Relaxed structures: Ti2N

Superlattices of Ti2N and Hf2N were built with (001) interfaces. Each has n planes of Ti and then n of Hf, and n was varied. Each stands free: its atoms and lattice relaxed, so the two kinds of layer share one in-plane lattice. The two pure crystals are given unstrained, in the same structure.

Hf2N (P42/mnm), unstable to distortion according to a learned potential, relaxed in PBE (Quantum ESPRESSO):
{"group": "P4_2/mnm", "cell": {"a": 5.351, "c": 3.26}, "sites": [["Hf", "4f", 0.2047, 0.7953, 0.5], ["N", "2a", 0, 0, 0]]}
